Relaxed structures: CuGaO2

Hydrostatic pressure was applied to CuGaO2. The atoms and the lattice relaxed at each pressure.

CuGaO2 (Cmc21), unstable to distortion according to a learned potential, relaxed in PBEsol (Quantum ESPRESSO):
{"group": "Cmc2_1", "cell": {"a": 3.172, "b": 5.839, "c": 9.801}, "sites": [["Cu", "4a", 0, 0.2332, 0.2042], ["Ga", "4a", 0, 0.0531, 0.964], ["O", "4a", 0, 0.069, 0.7777], ["O", "4a", 0, 0.382, 0.0126]]}

CuGaO2 (Cmc21), unstable to distortion according to a learned potential, relaxed in LDA (SIESTA):
{"group": "Cmc2_1", "cell": {"a": 3.164, "b": 5.766, "c": 9.782}, "sites": [["Cu", "4a", 0, 0.2459, 0.2098], ["Ga", "4a", 0, 0.0544, 0.9612], ["O", "4a", 0, 0.0662, 0.7748], ["O", "4a", 0, 0.384, 0.0126]]}

CuGaO2 (Cmc21), at 2.5 GPa, relaxed in PBEsol (Quantum ESPRESSO):
{"group": "Cmc2_1", "cell": {"a": 3.145, "b": 5.844, "c": 9.694}, "sites": [["Cu", "4a", 0, 0.2308, 0.204], ["Ga", "4a", 0, 0.0533, 0.965], ["O", "4a", 0, 0.0707, 0.777], ["O", "4a", 0, 0.3815, 0.0125]]}

CuGaO2 (Cmc21), at 2.5 GPa, relaxed in LDA (SIESTA):
{"group": "Cmc2_1", "cell": {"a": 3.139, "b": 5.775, "c": 9.661}, "sites": [["Cu", "4a", 0, 0.2411, 0.2088], ["Ga", "4a", 0, 0.0551, 0.9625], ["O", "4a", 0, 0.0691, 0.7744], ["O", "4a", 0, 0.3841, 0.0127]]}

CuGaO2 (Cmc21), at 5 GPa, relaxed in PBEsol (Quantum ESPRESSO):
{"group": "Cmc2_1", "cell": {"a": 3.12, "b": 5.848, "c": 9.604}, "sites": [["Cu", "4a", 0, 0.2289, 0.204], ["Ga", "4a", 0, 0.0534, 0.9657], ["O", "4a", 0, 0.0721, 0.7764], ["O", "4a", 0, 0.3807, 0.0123]]}

CuGaO2 (Cmc21), at 5 GPa, relaxed in LDA (SIESTA):
{"group": "Cmc2_1", "cell": {"a": 3.113, "b": 5.784, "c": 9.558}, "sites": [["Cu", "4a", 0, 0.2377, 0.2084], ["Ga", "4a", 0, 0.0554, 0.9636], ["O", "4a", 0, 0.0709, 0.7739], ["O", "4a", 0, 0.3836, 0.0126]]}

CuGaO2 (Cmc21), at 7.5 GPa, relaxed in PBEsol (Quantum ESPRESSO):
{"group": "Cmc2_1", "cell": {"a": 3.095, "b": 5.853, "c": 9.522}, "sites": [["Cu", "4a", 0, 0.2272, 0.2041], ["Ga", "4a", 0, 0.0533, 0.9664], ["O", "4a", 0, 0.0732, 0.7759], ["O", "4a", 0, 0.3797, 0.0121]]}

CuGaO2 (Cmc21), at 7.5 GPa, relaxed in LDA (SIESTA):
{"group": "Cmc2_1", "cell": {"a": 3.091, "b": 5.795, "c": 9.465}, "sites": [["Cu", "4a", 0, 0.2349, 0.2082], ["Ga", "4a", 0, 0.0552, 0.9645], ["O", "4a", 0, 0.0724, 0.7734], ["O", "4a", 0, 0.3826, 0.0124]]}

CuGaO2 (Cmc21), at 10 GPa, relaxed in PBEsol (Quantum ESPRESSO):
{"group": "Cmc2_1", "cell": {"a": 3.071, "b": 5.858, "c": 9.446}, "sites": [["Cu", "4a", 0, 0.2256, 0.2043], ["Ga", "4a", 0, 0.053, 0.9669], ["O", "4a", 0, 0.0742, 0.7753], ["O", "4a", 0, 0.3786, 0.0119]]}

CuGaO2 (Cmc21), at 10 GPa, relaxed in LDA (SIESTA):
{"group": "Cmc2_1", "cell": {"a": 3.067, "b": 5.805, "c": 9.379}, "sites": [["Cu", "4a", 0, 0.2325, 0.2082], ["Ga", "4a", 0, 0.0548, 0.9653], ["O", "4a", 0, 0.0736, 0.7728], ["O", "4a", 0, 0.3813, 0.0121]]}
